Relaxed structures from a DFT study of Ba on In's site in InP (F-43m)

They can include metastable forms and reference structures, such as a clean host or a free molecule. Learned potentials proposed many of the starting structures, and made any amorphous part.

A periodic cell (BaIn26P27, charge -1), relaxed in r2SCAN+rVV10:
54
Lattice="-8.8286 0 8.8286 0 8.8286 8.8286 -8.8286 8.8286 0" pbc="T T T"
In -5.87 3.023 2.907
In -2.964 0.08 2.965
In -8.832 5.744 3.107
P -4.388 4.491 4.378
P -7.355 7.398 4.366
P -10.266 10.375 4.381
In -5.855 0.077 5.852
In -2.912 3.026 5.856
In -5.88 5.943 5.86
In -8.824 8.875 5.852
In -8.825 2.857 5.997
P -7.343 4.447 7.331
P -10.289 7.393 7.324
P -4.389 7.394 7.34
P -7.34 10.336 7.336
P -13.221 10.376 7.322
P -10.252 13.332 7.326
In -14.625 5.915 8.729
In -5.965 2.898 8.813
In -11.692 2.955 8.772
In -3.078 5.784 8.809
In -8.805 5.934 8.803
In -11.761 8.89 8.784
In -5.86 8.873 8.819
In -8.814 11.828 8.803
Ba -9.089 16.887 9.231
P -16.252 10.304 10.24
P -10.284 4.469 10.277
P -13.238 7.42 10.261
P -7.323 7.391 10.291
P -10.281 10.346 10.276
P -4.39 10.368 10.272
P -13.339 13.138 10.272
P -7.34 13.333 10.252
P -11.03 15.459 11.027
In -8.771 2.987 11.702
In -11.743 5.977 11.729
In -14.727 8.942 11.709
In -8.792 8.889 11.753
In -11.778 11.797 11.771
In -14.653 14.753 11.762
P -10.273 7.418 13.225
P -13.228 10.292 13.242
P -7.331 10.372 13.222
P -16.148 13.246 13.182
P -13.252 16.273 13.263
P -10.286 13.108 13.371
In -8.747 5.923 14.615
In -11.705 8.928 14.742
In -14.688 11.807 14.683
In -11.767 14.745 14.666
P -16.013 16.116 15.998
P -13.177 13.226 16.158
P -10.218 10.234 16.3

A periodic cell (BaIn26P27, charge +1), relaxed in r2SCAN+rVV10:
54
Lattice="-8.8286 0 8.8286 0 8.8286 8.8286 -8.8286 8.8286 0" pbc="T T T"
In -5.971 3.218 2.89
In -2.98 0.651 2.978
In -8.962 5.811 3.288
P -4.404 4.548 4.402
P -7.392 7.43 4.429
P -10.211 10.539 4.549
In -5.548 0.105 5.56
In -11.685 5.762 5.928
In -5.903 5.956 5.891
In -8.845 8.877 5.925
In -8.733 2.728 6.016
In -2.887 3.228 5.968
P -7.331 4.395 7.329
P -10.28 7.337 7.338
P -13.117 10.351 7.258
P -4.439 7.425 7.386
P -7.395 10.385 7.392
P -10.257 13.549 7.484
In -6.012 2.739 8.735
In -14.577 5.968 8.711
In -11.66 2.946 8.751
In -8.808 5.857 8.805
In -11.726 8.858 8.785
In -5.934 8.871 8.839
In -8.852 11.89 8.849
In -3.287 5.818 8.961
Ba -9.041 16.466 9.054
P -16.383 10.155 10.145
P -4.555 10.531 10.211
P -10.297 4.445 10.296
P -7.338 7.331 10.283
P -13.219 7.435 10.27
P -10.263 10.324 10.27
P -13.382 12.97 10.291
P -7.48 13.539 10.262
P -11.204 15.901 11.211
In -8.747 2.958 11.66
In -5.922 5.764 11.687
In -11.745 5.981 11.739
In -14.78 8.92 11.685
In -8.785 8.852 11.729
In -11.787 11.676 11.794
P -12.841 15.921 12.847
P -7.253 10.34 13.126
P -10.275 7.43 13.22
P -16.162 13.189 13.22
P -13.263 10.221 13.265
P -10.285 12.967 13.393
In -8.707 5.977 14.579
In -14.698 11.742 14.697
In -11.693 8.911 14.782
P -15.775 16.218 15.783
P -13.216 13.183 16.165
P -10.147 10.144 16.386

A periodic cell (BaIn26P27, atomic moments summing to 0.5 μB), relaxed in r2SCAN+rVV10:
54
Lattice="-8.8286 0 8.8286 0 8.8286 8.8286 -8.8286 8.8286 0" pbc="T T T"
In -5.901 3.088 2.913
In -2.993 0.227 2.99
In -8.87 5.794 3.166
P -4.404 4.516 4.403
P -7.373 7.413 4.41
P -10.274 10.418 4.44
In -5.777 0.168 5.78
In -2.912 3.093 5.899
In -11.763 5.904 5.883
In -5.899 5.952 5.89
In -8.844 8.884 5.888
In -8.835 2.856 6.009
P -7.35 4.435 7.349
P -10.295 7.387 7.348
P -13.2 10.401 7.344
P -4.42 7.413 7.365
P -7.365 10.357 7.36
P -10.263 13.406 7.39
In -11.659 2.914 8.786
In -6 2.869 8.835
In -14.54 5.864 8.768
In -8.82 5.912 8.818
In -11.758 8.889 8.799
In -5.894 8.886 8.837
In -8.83 11.848 8.825
In -3.162 5.809 8.864
Ba -8.901 16.643 8.94
P -16.319 10.202 10.181
P -10.294 4.453 10.295
P -13.233 7.425 10.279
P -7.347 7.386 10.294
P -10.289 10.354 10.288
P -4.444 10.415 10.273
P -13.36 13.122 10.314
P -7.389 13.4 10.264
P -10.884 15.76 10.887
In -8.784 2.926 11.666
In -11.748 5.97 11.746
In -14.763 8.931 11.712
In -5.882 5.907 11.762
In -8.801 8.889 11.753
In -11.794 11.767 11.793
P -10.281 7.427 13.23
P -7.343 10.395 13.203
P -16.164 13.181 13.161
P -13.205 16.216 13.209
P -13.246 10.264 13.251
P -10.314 13.11 13.371
In -8.77 5.877 14.545
In -14.694 11.783 14.693
In -11.711 8.927 14.768
P -15.756 15.95 15.76
P -13.152 13.17 16.165
P -10.173 10.181 16.332

A periodic cell (BaIn26P27, charge -1), relaxed in r2SCAN+rVV10:
54
Lattice="-8.8286 0 8.8286 0 8.8286 8.8286 -8.8286 8.8286 0" pbc="T T T"
In -2.985 0.074 2.985
In -5.922 3.017 2.961
P -4.459 4.496 4.437
P -7.41 7.429 4.404
P -10.345 10.385 4.435
In -0.043 5.813 5.789
In -5.864 0.078 5.888
In -2.983 3.031 5.916
In -5.944 5.984 5.901
In -8.88 8.9 5.892
In -8.876 2.918 5.992
P -7.385 4.473 7.373
P -10.333 7.4 7.37
P -4.447 7.415 7.382
P -7.387 10.346 7.378
P -13.281 10.387 7.403
P -10.349 13.329 7.416
Ba -8.32 16.855 8.722
In -11.624 2.813 8.832
In -11.808 8.881 8.834
In -8.86 11.827 8.846
In -5.943 3.02 8.895
In -8.855 5.939 8.855
In -3.056 5.928 8.912
In -5.91 8.887 8.867
P -10.333 4.449 10.309
P -13.31 7.403 10.29
P -7.367 7.39 10.341
P -10.324 10.337 10.324
P -16.22 10.365 10.276
P -4.434 10.366 10.325
P -7.405 13.33 10.317
P -13.301 13.261 10.362
P -10.51 16.103 10.483
In -8.849 2.936 11.722
In -11.812 5.946 11.765
In -8.842 8.872 11.803
In -14.761 8.966 11.778
In -11.802 11.807 11.807
In -8.947 14.725 11.876
In -14.732 14.76 11.858
P -16.227 13.165 13.187
P -10.329 7.388 13.259
P -13.225 10.291 13.284
P -7.378 10.357 13.271
P -10.317 13.201 13.332
P -13.219 16.271 13.257
In -14.719 11.796 14.71
In -11.805 14.737 14.723
In -11.725 8.912 14.803
P -15.476 15.466 15.477
P -13.082 13.073 16.196
P -10.13 10.159 16.311
In -14.518 14.53 17.641

A periodic cell (BaIn26P27, charge -1), relaxed in r2SCAN+rVV10:
54
Lattice="-8.8286 0 8.8286 0 8.8286 8.8286 -8.8286 8.8286 0" pbc="T T T"
Ba -8.144 8.714 0.783
In -0.086 2.955 3.02
In -3.001 5.904 2.972
In -5.677 8.85 3.227
P -4.484 4.405 4.417
P -7.415 7.345 4.401
P -10.398 10.24 4.41
In -3.015 2.921 5.883
In -5.931 5.899 5.903
In -0.046 5.865 5.907
In -8.888 8.818 5.895
In -5.917 11.765 5.918
In -2.768 8.85 6.138
P -13.314 10.24 7.33
P -7.38 4.406 7.38
P -10.348 7.326 7.381
P -4.437 7.35 7.382
P -7.41 10.273 7.377
P -10.372 13.223 7.352
In -5.879 2.943 8.816
In -11.834 8.817 8.843
In -2.897 11.68 8.849
In -8.902 11.762 8.829
In -5.902 14.647 8.752
In -8.867 5.863 8.862
In -2.994 5.857 8.85
In -5.932 8.802 8.854
P -10.354 4.411 10.348
P -7.39 7.315 10.341
P -13.331 7.35 10.318
P -10.352 10.271 10.321
P -4.48 10.294 10.321
P -13.232 13.214 10.29
P -7.443 13.265 10.294
P -10.506 16.064 10.427
P -15.518 10.952 11.044
In -8.875 8.804 11.803
In -3.076 8.758 11.79
In -11.812 11.761 11.815
In -5.976 11.783 11.761
In -14.767 14.603 11.785
In -8.986 14.637 11.838
P -10.351 7.354 13.296
P -7.412 10.293 13.26
P -16.265 13.222 13.324
P -13.309 16.101 13.253
P -10.322 13.145 13.358
P -13.068 10.297 13.495
In -5.939 8.756 14.66
In -11.82 14.675 14.741
In -8.884 11.673 14.848
P -16.144 16.082 16.069
P -13.212 13.154 16.243
P -10.091 10.186 16.482

A periodic cell (BaIn63P64, charge -1), relaxed in r2SCAN+rVV10:
128
Lattice="-11.7714 0 11.7714 0 11.7714 11.7714 -11.7714 11.7714 0" pbc="T T T"
In -5.859 5.857 0.013
In -5.88 2.943 2.946
In -8.834 5.909 2.934
In -3.021 0.019 3.025
P -4.41 4.424 4.412
P -7.355 7.369 4.409
P -10.3 10.307 4.392
P -13.228 13.259 4.402
In -2.939 2.946 5.88
In -8.823 2.951 5.879
In -5.883 5.897 5.883
In -0.006 5.868 5.872
In -8.841 8.83 5.879
In -5.881 11.748 5.899
In -17.699 11.774 5.935
In -11.782 11.763 5.875
In -8.826 14.703 5.887
In -11.765 5.785 5.978
P -13.248 10.291 7.349
P -7.352 4.425 7.355
P -10.301 7.349 7.36
P -4.409 7.368 7.355
P -7.366 10.283 7.367
P -16.183 13.249 7.355
P -10.307 13.233 7.355
P -13.25 16.188 7.363
In -8.791 0.007 8.796
In -5.872 2.953 8.823
In -14.71 5.869 8.838
In -8.832 5.888 8.833
In -2.933 5.909 8.834
In -11.774 8.825 8.825
In -5.882 8.827 8.841
In -14.711 11.774 8.819
In -8.829 11.774 8.833
In -11.768 14.718 8.826
In -5.876 14.699 8.836
In -8.819 17.645 8.825
P -10.293 4.408 10.298
P -13.235 7.35 10.303
P -7.357 7.346 10.304
P -16.18 10.3 10.295
P -10.296 10.293 10.302
P -4.399 10.304 10.299
P -13.239 13.243 10.297
P -7.351 13.232 10.312
P -19.115 13.255 10.287
P -16.177 16.19 10.293
P -10.302 16.189 10.306
P -13.218 19.162 10.293
In -11.765 5.872 11.776
In -3.069 8.705 11.771
In -14.708 8.83 11.765
In -8.819 8.824 11.778
In -17.661 11.774 11.761
In -11.765 11.774 11.769
In -5.873 11.761 11.787
In -20.618 14.689 11.777
In -14.71 14.721 11.769
In -8.825 14.716 11.771
In -17.728 17.572 11.769
In -11.774 17.671 11.776
Ba -12.041 22.943 12.161
P -13.242 4.41 13.248
P -16.182 7.363 13.242
P -10.293 7.35 13.245
P -19.139 10.307 13.234
P -13.235 10.3 13.242
P -16.181 13.242 13.234
P -10.293 13.241 13.246
P -4.402 13.256 13.236
P -13.24 16.192 13.245
P -16.291 19.003 13.235
P -10.296 19.164 13.223
P -7.344 10.288 13.256
P -22.045 13.292 13.265
P -19.16 16.135 13.257
P -7.361 16.185 13.254
P -13.929 21.374 13.933
In -14.705 5.893 14.707
In -17.661 8.846 14.7
In -11.761 8.829 14.714
In -20.595 11.832 14.701
In -14.707 11.78 14.711
In -8.815 11.771 14.719
In -23.494 14.73 14.704
In -17.658 14.696 14.724
In -11.768 14.719 14.716
In -20.595 17.648 14.72
In -14.724 17.655 14.727
In -17.623 20.589 14.727
In -11.78 20.454 14.864
P -13.239 7.361 16.186
P -16.178 10.3 16.178
P -10.289 10.297 16.188
P -19.109 13.224 16.214
P -13.231 13.239 16.189
P -7.352 13.247 16.193
P -22.064 16.189 16.203
P -16.184 16.159 16.196
P -10.291 16.19 16.183
P -19.115 19.113 16.184
P -13.239 18.988 16.315
P -16.26 22.094 16.27
In -14.724 20.587 17.639
In -14.702 8.844 17.658
In -11.758 11.769 17.667
In -14.715 14.694 17.671
In -17.655 17.639 17.664
In -20.588 20.585 17.651
P -13.235 10.302 19.137
P -16.194 13.219 19.129
P -10.286 13.252 19.123
P -19.123 16.161 19.135
P -22.054 19.076 19.086
P -16.175 19.107 19.133
P -19.125 22.047 19.135
P -13.246 16.116 19.188
In -23.476 20.582 20.541
In -14.683 11.82 20.616
In -17.644 20.583 20.599
In -11.776 14.658 20.652
P -21.917 21.965 21.913
P -13.227 13.23 22.097
P -16.183 16.172 22.079
P -19.077 19.07 22.065
In -14.681 14.704 23.503
In -20.54 20.58 23.473

A periodic cell (BaIn63P64, charge +1), relaxed in r2SCAN+rVV10:
128
Lattice="-11.7714 0 11.7714 0 11.7714 11.7714 -11.7714 11.7714 0" pbc="T T T"
In -5.95 3.101 2.915
In -8.9 6.016 2.917
In -2.958 0.584 2.954
In -11.897 8.695 3.276
P -4.408 4.471 4.407
P -7.363 7.394 4.407
P -10.323 10.319 4.415
P -13.147 13.422 4.523
In -5.723 0.049 5.722
In -8.774 2.93 5.845
In -2.916 3.1 5.949
In -5.883 5.93 5.883
In -8.838 8.835 5.896
In -5.888 11.736 5.888
In -11.778 11.762 5.916
In -8.83 14.689 5.884
In -11.696 5.703 5.996
P -7.326 4.405 7.327
P -16.099 13.23 7.297
P -10.284 7.321 7.357
P -4.407 7.394 7.364
P -13.236 10.254 7.352
P -7.379 10.304 7.379
P -10.321 13.258 7.377
P -13.214 16.305 7.435
In -8.619 0.016 8.62
In -5.844 2.931 8.774
In -8.822 5.842 8.823
In -17.624 8.818 8.814
In -11.756 8.789 8.834
In -5.896 8.835 8.838
In -14.682 11.746 8.826
In -8.847 11.787 8.845
In -5.884 14.69 8.829
In -11.774 14.751 8.85
In -2.917 6.017 8.9
P -19.075 13.237 10.245
P -16.138 16.167 10.25
P -10.286 4.363 10.287
P -13.23 7.323 10.295
P -7.355 7.322 10.285
P -16.164 10.287 10.287
P -10.296 10.276 10.297
P -4.416 10.321 10.321
P -13.227 13.232 10.29
P -7.379 13.259 10.319
P -10.326 16.243 10.325
P -13.241 19.323 10.423
In -5.995 5.702 11.697
In -20.551 8.872 11.678
In -17.647 11.76 11.748
In -20.677 14.571 11.75
In -11.754 5.843 11.754
In -17.626 5.901 11.751
In -14.693 8.812 11.757
In -8.834 8.789 11.755
In -11.764 11.755 11.764
In -5.919 11.762 11.775
In -14.711 14.69 11.761
In -8.852 14.751 11.772
In -11.802 17.719 11.801
In -3.276 8.699 11.897
Ba -12.093 22.541 12.101
P -4.527 13.422 13.145
P -13.235 4.398 13.236
P -10.294 7.322 13.23
P -16.177 7.367 13.234
P -19.131 10.312 13.231
P -13.231 10.286 13.232
P -7.351 10.254 13.235
P -22.191 13.128 13.159
P -16.179 13.221 13.231
P -10.289 13.232 13.228
P -19.198 16.049 13.217
P -13.226 16.157 13.227
P -7.435 16.305 13.212
P -10.421 19.322 13.241
P -16.344 18.855 13.269
P -14.211 21.717 14.213
In -23.429 14.738 14.646
In -14.686 5.904 14.686
In -17.654 8.849 14.694
In -11.757 8.811 14.693
In -8.825 11.746 14.681
In -20.635 11.826 14.656
In -14.703 11.76 14.703
In -17.686 14.648 14.711
In -11.76 14.69 14.712
In -14.738 17.52 14.738
In -20.592 17.605 14.676
In -17.725 20.456 14.665
P -15.837 21.785 15.838
P -7.297 13.23 16.099
P -10.248 16.166 16.139
P -13.235 7.368 16.177
P -16.176 10.295 16.176
P -10.286 10.288 16.164
P -19.147 13.191 16.201
P -13.23 13.221 16.18
P -16.213 16.087 16.213
P -22.047 16.185 16.193
P -19.147 19.055 16.197
P -13.268 18.854 16.346
In -11.752 5.902 17.627
In -8.814 8.818 17.623
In -11.748 11.759 17.647
In -14.694 8.849 17.654
In -14.711 14.649 17.686
In -17.663 17.591 17.662
In -14.666 20.455 17.727
P -18.92 22.037 18.92
P -13.232 10.313 19.132
P -16.2 13.191 19.147
P -10.245 13.236 19.076
P -19.144 16.151 19.144
P -22.049 19.112 19.102
P -16.196 19.053 19.148
P -13.214 16.048 19.199
In -11.679 8.872 20.55
In -14.656 11.828 20.636
In -14.675 17.603 20.592
In -20.596 17.656 20.595
In -11.749 14.57 20.679
P -21.819 22.099 21.818
P -16.191 16.183 22.047
P -19.102 19.111 22.049
P -13.156 13.125 22.194
In -14.644 14.735 23.429

A periodic cell (BaIn63P64, charge -1), relaxed in r2SCAN+rVV10:
128
Lattice="-11.7714 0 11.7714 0 11.7714 11.7714 -11.7714 11.7714 0" pbc="T T T"
In -5.861 5.858 0.017
In -5.879 2.94 2.946
In -8.833 5.904 2.936
In -3.036 0.011 3.041
P -4.41 4.423 4.412
P -7.354 7.367 4.41
P -10.298 10.306 4.391
P -13.229 13.257 4.399
In -5.929 0.008 5.937
In -8.824 2.948 5.88
In -2.939 2.944 5.878
In -5.884 5.893 5.884
In -0.01 5.868 5.873
In -8.838 8.83 5.879
In -5.881 11.745 5.898
In -11.78 11.762 5.874
In -8.824 14.705 5.888
In -11.761 5.79 5.975
P -7.353 4.421 7.354
P -10.296 7.348 7.359
P -4.41 7.367 7.354
P -13.246 10.29 7.351
P -7.366 10.285 7.366
P -10.305 13.233 7.355
P -16.183 13.253 7.356
P -13.249 16.184 7.362
In -5.874 2.952 8.824
In -8.829 5.885 8.832
In -2.934 5.904 8.832
In -11.772 8.821 8.825
In -5.882 8.827 8.838
In -20.559 11.774 8.793
In -14.713 11.772 8.819
In -8.83 11.77 8.835
In -11.768 14.715 8.828
In -5.876 14.701 8.835
In -8.819 17.645 8.826
P -10.291 4.407 10.296
P -13.238 7.349 10.301
P -7.357 7.347 10.3
P -16.182 10.298 10.294
P -10.297 10.29 10.304
P -4.397 10.301 10.298
P -13.24 13.24 10.3
P -7.351 13.232 10.31
P -19.118 13.253 10.287
P -16.179 16.19 10.293
P -10.302 16.189 10.307
P -13.222 19.158 10.289
In -11.764 5.871 11.773
In -14.71 8.827 11.766
In -8.819 8.821 11.779
In -17.662 11.772 11.762
In -11.765 11.77 11.772
In -5.871 11.76 11.786
In -20.609 14.695 11.777
In -14.712 14.72 11.77
In -8.825 14.713 11.773
In -17.728 17.576 11.765
In -11.775 17.672 11.777
In -14.84 20.472 11.775
Ba -12.044 22.994 12.149
P -13.24 4.409 13.247
P -10.293 7.348 13.247
P -16.181 7.362 13.246
P -19.138 10.304 13.233
P -13.237 10.296 13.243
P -16.182 13.241 13.238
P -10.293 13.239 13.248
P -4.398 13.253 13.238
P -13.241 16.191 13.246
P -16.295 19.005 13.238
P -10.291 19.163 13.225
P -7.344 10.287 13.254
P -22.021 13.303 13.284
P -19.153 16.142 13.259
P -7.36 16.183 13.255
P -13.926 21.381 13.931
In -14.705 5.888 14.707
In -17.661 8.843 14.702
In -11.76 8.826 14.716
In -20.582 11.828 14.709
In -14.708 11.775 14.712
In -8.815 11.767 14.721
In -23.492 14.735 14.71
In -17.656 14.699 14.725
In -11.767 14.718 14.718
In -20.59 17.648 14.721
In -14.724 17.658 14.725
In -17.628 20.588 14.727
In -11.781 20.452 14.863
P -13.241 7.36 16.185
P -16.178 10.296 16.179
P -10.289 10.295 16.191
P -19.103 13.228 16.218
P -13.233 13.239 16.189
P -7.354 13.248 16.192
P -22.06 16.195 16.207
P -16.182 16.165 16.194
P -10.29 16.189 16.184
P -19.115 19.115 16.188
P -13.242 18.991 16.315
P -16.271 22.083 16.279
In -14.724 20.588 17.642
In -14.702 8.841 17.659
In -11.758 11.769 17.668
In -14.715 14.697 17.669
In -17.653 17.639 17.664
In -20.587 20.584 17.656
P -13.233 10.3 19.136
P -16.198 13.223 19.123
P -10.286 13.251 19.126
P -19.122 16.165 19.136
P -22.056 19.074 19.085
P -16.178 19.111 19.131
P -19.118 22.046 19.129
P -13.248 16.125 19.18
In -23.475 20.579 20.541
In -14.692 11.815 20.605
In -11.777 14.667 20.644
In -14.711 17.642 20.605
In -17.647 20.583 20.598
P -21.914 21.963 21.91
P -13.248 13.245 22.073
P -16.187 16.18 22.076
P -19.075 19.069 22.066
In -14.689 14.711 23.502
In -20.539 20.578 23.471

A periodic cell (BaIn63P64, charge +1), relaxed in r2SCAN+rVV10:
128
Lattice="-11.7714 0 11.7714 0 11.7714 11.7714 -11.7714 11.7714 0" pbc="T T T"
In -5.947 3.105 2.916
In -8.898 6.016 2.923
In -3.001 0.547 3.002
In -11.891 8.69 3.25
P -4.412 4.474 4.412
P -7.364 7.404 4.407
P -10.329 10.319 4.411
P -13.158 13.418 4.516
In -5.775 0.093 5.776
In -8.776 2.931 5.846
In -2.915 3.105 5.948
In -5.886 5.939 5.886
In -8.846 8.838 5.897
In -5.888 11.733 5.889
In -11.78 11.768 5.914
In -8.832 14.689 5.883
P -7.324 4.41 7.324
P -13.239 10.255 7.346
P -16.089 13.241 7.304
P -10.289 7.318 7.353
P -4.407 7.404 7.364
P -7.378 10.301 7.379
P -10.322 13.257 7.378
P -13.216 16.303 7.434
In -8.641 0.001 8.642
In -5.846 2.93 8.776
In -8.822 5.84 8.822
In -17.622 8.809 8.815
In -11.754 8.789 8.828
In -5.897 8.837 8.847
In -14.686 11.737 8.826
In -8.841 11.784 8.842
In -5.883 14.689 8.832
In -2.922 6.016 8.898
In -11.776 14.745 8.852
P -19.077 13.233 10.242
P -16.138 16.165 10.247
P -10.287 4.365 10.287
P -13.229 7.328 10.29
P -7.354 7.318 10.289
P -16.17 10.284 10.287
P -10.292 10.277 10.291
P -4.411 10.319 10.329
P -13.229 13.225 10.288
P -7.377 13.256 10.323
P -10.324 16.238 10.325
P -13.237 19.308 10.408
In -17.629 5.897 11.749
In -17.65 11.759 11.75
In -20.659 14.584 11.747
In -17.762 17.471 11.696
In -11.75 5.849 11.751
In -14.694 8.811 11.755
In -8.828 8.79 11.754
In -11.761 11.748 11.761
In -5.913 11.767 11.781
In -14.711 14.686 11.757
In -8.851 14.745 11.776
In -11.801 17.713 11.801
In -3.25 8.69 11.89
Ba -12.13 22.679 12.129
P -13.232 4.405 13.232
P -10.289 7.328 13.23
P -16.177 7.364 13.231
P -19.134 10.31 13.23
P -13.23 10.283 13.23
P -7.346 10.256 13.239
P -22.148 13.158 13.187
P -16.179 13.221 13.229
P -10.288 13.225 13.228
P -4.515 13.418 13.159
P -19.186 16.06 13.222
P -13.224 16.152 13.225
P -7.433 16.303 13.216
P -10.408 19.308 13.237
P -16.328 18.853 13.259
P -14.21 21.69 14.209
In -23.436 14.741 14.647
In -17.725 20.44 14.648
In -14.687 5.903 14.687
In -17.65 8.848 14.691
In -11.754 8.811 14.694
In -8.826 11.738 14.687
In -20.624 11.816 14.668
In -14.7 11.758 14.701
In -17.684 14.645 14.712
In -11.757 14.686 14.711
In -14.739 17.508 14.739
In -20.591 17.606 14.676
P -15.793 21.742 15.793
P -7.304 13.241 16.089
P -10.247 16.165 16.138
P -13.231 7.364 16.177
P -16.175 10.297 16.175
P -10.287 10.285 16.171
P -19.144 13.192 16.205
P -13.229 13.221 16.179
P -16.216 16.086 16.217
P -22.048 16.187 16.193
P -19.141 19.056 16.193
P -13.258 18.852 16.328
In -11.749 5.897 17.629
In -8.815 8.809 17.623
In -14.691 8.848 17.65
In -11.749 11.759 17.651
In -14.712 14.645 17.684
In -17.664 17.59 17.664
In -14.647 20.44 17.724
In -11.696 17.47 17.762
P -18.933 22.03 18.933
P -13.23 10.31 19.134
P -16.206 13.192 19.144
P -10.242 13.233 19.078
P -19.143 16.147 19.143
P -22.047 19.112 19.102
P -16.193 19.057 19.141
P -13.222 16.06 19.186
In -14.668 11.815 20.625
In -20.595 17.65 20.595
In -14.676 17.606 20.592
In -23.446 20.645 20.557
In -11.747 14.584 20.66
P -21.849 22.096 21.849
P -16.193 16.187 22.049
P -19.103 19.112 22.047
P -13.187 13.158 22.148
In -14.647 14.741 23.437
In -20.557 20.645 23.447

A periodic cell (BaIn63P64, atomic moments summing to 0.5 μB), relaxed in r2SCAN+rVV10:
128
Lattice="-11.7714 0 11.7714 0 11.7714 11.7714 -11.7714 11.7714 0" pbc="T T T"
In -5.829 5.829 0.013
In -5.903 2.975 2.949
In -8.84 5.937 2.932
In -3.058 0.111 3.06
In -11.798 8.711 3.128
P -4.417 4.435 4.417
P -7.359 7.384 4.413
P -10.305 10.316 4.414
P -13.236 13.284 4.434
In -0.011 5.832 5.832
In -5.887 0.019 5.889
In -8.822 2.973 5.866
In -2.948 2.976 5.903
In -5.887 5.908 5.886
In -8.84 8.836 5.893
In -5.887 11.741 5.891
In -11.791 11.771 5.893
In -8.831 14.696 5.881
In -11.762 5.809 5.959
P -7.352 4.431 7.353
P -10.303 7.351 7.362
P -4.414 7.383 7.358
P -13.249 10.291 7.363
P -7.373 10.298 7.372
P -10.312 13.242 7.363
P -16.182 13.255 7.357
P -13.248 16.21 7.379
In -8.713 0.099 8.715
In -5.864 2.974 8.822
In -8.836 5.882 8.836
In -2.932 5.938 8.84
In -11.775 8.82 8.834
In -5.894 8.836 8.839
In -14.717 11.774 8.826
In -8.841 11.777 8.841
In -11.778 14.72 8.834
In -5.879 14.695 8.833
In -8.82 17.627 8.82
P -10.298 4.401 10.3
P -13.243 7.346 10.302
P -7.362 7.351 10.303
P -16.182 10.294 10.295
P -10.304 10.293 10.305
P -4.416 10.315 10.304
P -13.244 13.24 10.302
P -7.364 13.242 10.312
P -19.105 13.282 10.301
P -16.164 16.209 10.296
P -10.309 16.196 10.31
P -13.223 19.207 10.322
In -20.449 8.751 11.735
In -5.954 5.813 11.763
In -11.77 5.869 11.771
In -3.123 8.717 11.796
In -14.71 8.823 11.768
In -8.833 8.82 11.776
In -17.653 11.773 11.755
In -11.772 11.768 11.773
In -5.893 11.771 11.791
In -20.65 14.674 11.8
In -14.713 14.718 11.768
In -8.834 14.72 11.779
In -11.776 17.679 11.776
Ba -11.818 22.688 11.839
P -13.244 4.406 13.244
P -10.3 7.346 13.244
P -16.182 7.357 13.243
P -19.13 10.317 13.242
P -13.241 10.294 13.242
P -22.116 13.198 13.204
P -16.183 13.241 13.235
P -10.301 13.24 13.245
P -4.434 13.283 13.237
P -13.238 16.192 13.24
P -7.378 16.209 13.248
P -10.322 19.207 13.224
P -7.361 10.291 13.251
P -19.16 16.137 13.252
P -16.291 19.013 13.28
P -13.764 21.644 13.765
In -14.706 5.888 14.706
In -17.653 8.841 14.704
In -11.767 8.823 14.711
In -20.621 11.832 14.693
In -14.706 11.776 14.707
In -8.825 11.774 14.719
In -23.507 14.689 14.668
In -17.669 14.688 14.718
In -11.767 14.718 14.714
In -20.603 17.64 14.713
In -14.733 17.613 14.733
In -17.675 20.591 14.732
P -13.242 7.357 16.182
P -16.176 10.3 16.176
P -10.294 10.294 16.183
P -19.121 13.216 16.204
P -13.234 13.241 16.184
P -7.356 13.255 16.184
P -16.198 16.144 16.2
P -22.067 16.151 16.167
P -10.296 16.209 16.166
P -19.132 19.103 16.191
P -16.233 22.057 16.235
P -13.28 19.009 16.296
In -20.591 20.593 17.647
In -14.705 8.84 17.652
In -11.754 11.772 17.654
In -14.716 14.688 17.672
In -17.66 17.634 17.661
In -14.73 20.59 17.678
P -22.046 19.035 19.046
P -13.242 10.317 19.129
P -16.2 13.216 19.125
P -10.3 13.281 19.107
P -19.125 16.154 19.127
P -16.189 19.102 19.134
P -19.081 22.056 19.084
P -13.25 16.133 19.166
In -11.736 8.755 20.453
In -14.691 11.829 20.624
In -14.71 17.639 20.606
In -17.645 20.592 20.592
In -11.799 14.668 20.656
P -21.646 21.76 21.648
P -19.042 19.031 22.046
P -13.197 13.185 22.124
P -16.163 16.148 22.069
In -14.663 14.682 23.508

A periodic cell (BaIn26P27, charge -1), relaxed in r2SCAN+rVV10:
54
Lattice="-8.8286 0 8.8286 0 8.8286 8.8286 -8.8286 8.8286 0" pbc="T T T"
In -2.939 0.071 2.931
In -5.892 2.971 2.922
In -8.852 5.747 3.104
P -4.431 4.464 4.384
P -7.382 7.392 4.37
P -10.289 10.371 4.38
In -5.881 0.077 5.865
In -2.957 2.992 5.856
In -5.926 5.924 5.861
In -8.855 8.872 5.853
P -7.382 4.429 7.335
P -10.316 7.388 7.329
P -4.436 7.382 7.324
P -7.362 10.33 7.329
P -13.263 10.371 7.35
P -10.299 13.294 7.329
In -5.973 2.935 8.846
In -3.084 5.82 8.794
In -8.841 5.917 8.807
In -11.792 8.875 8.789
In -5.893 8.861 8.816
In -8.839 11.803 8.801
Ba -8.751 16.748 9.017
P -16.257 10.288 10.219
P -10.311 4.43 10.268
P -13.269 7.393 10.263
P -7.355 7.378 10.289
P -10.313 10.332 10.28
P -4.41 10.34 10.268
P -13.336 13.186 10.282
P -7.36 13.285 10.271
P -10.837 15.631 10.819
In -8.791 2.944 11.678
In -11.782 5.929 11.723
In -14.747 8.939 11.721
In -5.842 5.946 11.788
In -8.829 8.863 11.751
In -11.797 11.806 11.762
P -16.173 13.197 13.137
P -10.315 7.383 13.211
P -13.235 10.286 13.235
P -7.377 10.341 13.232
P -13.235 16.301 13.243
P -10.311 13.119 13.362
In -8.828 5.833 14.558
In -11.732 8.902 14.741
In -14.708 11.803 14.675
In -11.8 14.75 14.664
In -8.874 11.669 14.827
P -15.773 15.767 15.75
P -13.12 13.135 16.156
P -10.178 10.128 16.308
In -11.657 11.682 17.598
In -14.553 14.605 17.6
